Relaxed structures: Cd5S4Se

A uniaxial stress strained Cd5S4Se along [001]. Positive strain is tensile. The atoms and the rest of the lattice relaxed, so that the only stress is the imposed one.

Cd5S4Se (I4/m), relaxed in r2SCAN (VASP):
{"group": "I4/m", "cell": {"a": 8.705, "c": 5.512}, "sites": [["Cd", "2b", 0, 0, 0.5], ["Cd", "8h", 0.1033, 0.3073, 0], ["S", "8h", 0.1007, 0.3012, 0.5], ["Se", "2a", 0, 0, 0]]}

Cd5S4Se (I4/m), relaxed in PBEsol (GPAW):
{"group": "I4/m", "cell": {"a": 8.596, "c": 5.444}, "sites": [["Cd", "2b", 0, 0, 0.5], ["Cd", "8h", 0.1033, 0.3075, 0], ["S", "8h", 0.101, 0.3011, 0.5], ["Se", "2a", 0, 0, 0]]}

Cd5S4Se (I4/m), relaxed in LDA (VASP):
{"group": "I4/m", "cell": {"a": 8.541, "c": 5.409}, "sites": [["Cd", "2b", 0, 0, 0.5], ["Cd", "8h", 0.1033, 0.3074, 0], ["S", "8h", 0.1011, 0.3011, 0.5], ["Se", "2a", 0, 0, 0]]}

Cd5S4Se (I4/m), relaxed in TM (VASP):
{"group": "I4/m", "cell": {"a": 8.651, "c": 5.477}, "sites": [["Cd", "2b", 0, 0, 0.5], ["Cd", "8h", 0.103, 0.3074, 0], ["S", "8h", 0.1013, 0.301, 0.5], ["Se", "2a", 0, 0, 0]]}

Cd5S4Se (I4/m), relaxed in vdW-DF-C09 (SIESTA):
{"group": "I4/m", "cell": {"a": 8.658, "c": 5.482}, "sites": [["Cd", "2b", 0, 0, 0.5], ["Cd", "8h", 0.103, 0.308, 0], ["S", "8h", 0.1014, 0.3009, 0.5], ["Se", "2a", 0, 0, 0]]}

Cd5S4Se (I4/m), -2% uniaxial strain along [001], relaxed in r2SCAN (VASP):
{"group": "I4/m", "cell": {"a": 8.757, "c": 5.402}, "sites": [["Cd", "2b", 0, 0, 0.5], ["Cd", "8h", 0.1035, 0.3074, 0], ["S", "8h", 0.1007, 0.3013, 0.5], ["Se", "2a", 0, 0, 0]]}

Cd5S4Se (I4/m), -2% uniaxial strain along [001], relaxed in PBEsol (GPAW):
{"group": "I4/m", "cell": {"a": 8.645, "c": 5.335}, "sites": [["Cd", "2b", 0, 0, 0.5], ["Cd", "8h", 0.1035, 0.3076, 0], ["S", "8h", 0.101, 0.3012, 0.5], ["Se", "2a", 0, 0, 0]]}

Cd5S4Se (I4/m), -2% uniaxial strain along [001], relaxed in TM (VASP):
{"group": "I4/m", "cell": {"a": 8.699, "c": 5.368}, "sites": [["Cd", "2b", 0, 0, 0.5], ["Cd", "8h", 0.1031, 0.3076, 0], ["S", "8h", 0.1014, 0.3011, 0.5], ["Se", "2a", 0, 0, 0]]}

Cd5S4Se (I4/m), -2% uniaxial strain along [001], relaxed in vdW-DF-C09 (SIESTA):
{"group": "I4/m", "cell": {"a": 8.699, "c": 5.372}, "sites": [["Cd", "2b", 0, 0, 0.5], ["Cd", "8h", 0.103, 0.3083, 0], ["S", "8h", 0.1015, 0.3009, 0.5], ["Se", "2a", 0, 0, 0]]}

Cd5S4Se (I4/m), -1% uniaxial strain along [001], relaxed in r2SCAN (VASP):
{"group": "I4/m", "cell": {"a": 8.73, "c": 5.457}, "sites": [["Cd", "2b", 0, 0, 0.5], ["Cd", "8h", 0.1034, 0.3073, 0], ["S", "8h", 0.1007, 0.3013, 0.5], ["Se", "2a", 0, 0, 0]]}

Cd5S4Se (I4/m), -1% uniaxial strain along [001], relaxed in PBEsol (GPAW):
{"group": "I4/m", "cell": {"a": 8.619, "c": 5.389}, "sites": [["Cd", "2b", 0, 0, 0.5], ["Cd", "8h", 0.1034, 0.3076, 0], ["S", "8h", 0.101, 0.3012, 0.5], ["Se", "2a", 0, 0, 0]]}

Cd5S4Se (I4/m), -1% uniaxial strain along [001], relaxed in TM (VASP):
{"group": "I4/m", "cell": {"a": 8.674, "c": 5.423}, "sites": [["Cd", "2b", 0, 0, 0.5], ["Cd", "8h", 0.103, 0.3075, 0], ["S", "8h", 0.1013, 0.301, 0.5], ["Se", "2a", 0, 0, 0]]}

Cd5S4Se (I4/m), -1% uniaxial strain along [001], relaxed in vdW-DF-C09 (SIESTA):
{"group": "I4/m", "cell": {"a": 8.677, "c": 5.427}, "sites": [["Cd", "2b", 0, 0, 0.5], ["Cd", "8h", 0.103, 0.3081, 0], ["S", "8h", 0.1015, 0.3009, 0.5], ["Se", "2a", 0, 0, 0]]}

Cd5S4Se (I4/m), +1% uniaxial strain along [001], relaxed in r2SCAN (VASP):
{"group": "I4/m", "cell": {"a": 8.681, "c": 5.567}, "sites": [["Cd", "2b", 0, 0, 0.5], ["Cd", "8h", 0.1032, 0.3073, 0], ["S", "8h", 0.1007, 0.3011, 0.5], ["Se", "2a", 0, 0, 0]]}

Cd5S4Se (I4/m), +1% uniaxial strain along [001], relaxed in PBEsol (GPAW):
{"group": "I4/m", "cell": {"a": 8.574, "c": 5.498}, "sites": [["Cd", "2b", 0, 0, 0.5], ["Cd", "8h", 0.1032, 0.3075, 0], ["S", "8h", 0.101, 0.3011, 0.5], ["Se", "2a", 0, 0, 0]]}

Cd5S4Se (I4/m), +1% uniaxial strain along [001], relaxed in TM (VASP):
{"group": "I4/m", "cell": {"a": 8.629, "c": 5.532}, "sites": [["Cd", "2b", 0, 0, 0.5], ["Cd", "8h", 0.1029, 0.3074, 0], ["S", "8h", 0.1013, 0.3009, 0.5], ["Se", "2a", 0, 0, 0]]}

Cd5S4Se (I4/m), +1% uniaxial strain along [001], relaxed in vdW-DF-C09 (SIESTA):
{"group": "I4/m", "cell": {"a": 8.639, "c": 5.536}, "sites": [["Cd", "2b", 0, 0, 0.5], ["Cd", "8h", 0.1029, 0.3081, 0], ["S", "8h", 0.1014, 0.3008, 0.5], ["Se", "2a", 0, 0, 0]]}

Cd5S4Se (I4/m), +2% uniaxial strain along [001], relaxed in r2SCAN (VASP):
{"group": "I4/m", "cell": {"a": 8.659, "c": 5.622}, "sites": [["Cd", "2b", 0, 0, 0.5], ["Cd", "8h", 0.1031, 0.3072, 0], ["S", "8h", 0.1006, 0.301, 0.5], ["Se", "2a", 0, 0, 0]]}

Cd5S4Se (I4/m), +2% uniaxial strain along [001], relaxed in PBEsol (GPAW):
{"group": "I4/m", "cell": {"a": 8.553, "c": 5.552}, "sites": [["Cd", "2b", 0, 0, 0.5], ["Cd", "8h", 0.1031, 0.3075, 0], ["S", "8h", 0.101, 0.301, 0.5], ["Se", "2a", 0, 0, 0]]}

Cd5S4Se (I4/m), +2% uniaxial strain along [001], relaxed in LDA (VASP):
{"group": "I4/m", "cell": {"a": 8.495, "c": 5.518}, "sites": [["Cd", "2b", 0, 0, 0.5], ["Cd", "8h", 0.1031, 0.3074, 0], ["S", "8h", 0.1012, 0.301, 0.5], ["Se", "2a", 0, 0, 0]]}

Cd5S4Se (I4/m), +2% uniaxial strain along [001], relaxed in TM (VASP):
{"group": "I4/m", "cell": {"a": 8.609, "c": 5.587}, "sites": [["Cd", "2b", 0, 0, 0.5], ["Cd", "8h", 0.1028, 0.3074, 0], ["S", "8h", 0.1013, 0.3009, 0.5], ["Se", "2a", 0, 0, 0]]}

Cd5S4Se (I4/m), +2% uniaxial strain along [001], relaxed in vdW-DF-C09 (SIESTA):
{"group": "I4/m", "cell": {"a": 8.622, "c": 5.591}, "sites": [["Cd", "2b", 0, 0, 0.5], ["Cd", "8h", 0.1028, 0.3082, 0], ["S", "8h", 0.1014, 0.3008, 0.5], ["Se", "2a", 0, 0, 0]]}

Cd5S4Se (I4/m), +2% uniaxial strain along [001], other dimensions held, relaxed in r2SCAN (VASP):
{"group": "I4/m", "cell": {"a": 8.705, "c": 5.622}, "sites": [["Cd", "2b", 0, 0, 0.5], ["Cd", "8h", 0.1031, 0.3073, 0], ["S", "8h", 0.1005, 0.3011, 0.5], ["Se", "2a", 0, 0, 0]]}

Cd5S4Se (I4/m), +2% uniaxial strain along [001], other dimensions held, relaxed in PBEsol (GPAW):
{"group": "I4/m", "cell": {"a": 8.596, "c": 5.552}, "sites": [["Cd", "2b", 0, 0, 0.5], ["Cd", "8h", 0.1032, 0.3076, 0], ["S", "8h", 0.1008, 0.3011, 0.5], ["Se", "2a", 0, 0, 0]]}

Cd5S4Se (I4/m), +2% uniaxial strain along [001], other dimensions held, relaxed in TM (VASP):
{"group": "I4/m", "cell": {"a": 8.651, "c": 5.587}, "sites": [["Cd", "2b", 0, 0, 0.5], ["Cd", "8h", 0.1029, 0.3074, 0], ["S", "8h", 0.1011, 0.3009, 0.5], ["Se", "2a", 0, 0, 0]]}

Cd5S4Se (I4/m), +2% uniaxial strain along [001], other dimensions held, relaxed in vdW-DF-C09 (SIESTA):
{"group": "I4/m", "cell": {"a": 8.658, "c": 5.591}, "sites": [["Cd", "2b", 0, 0, 0.5], ["Cd", "8h", 0.1028, 0.3082, 0], ["S", "8h", 0.1013, 0.3008, 0.5], ["Se", "2a", 0, 0, 0]]}
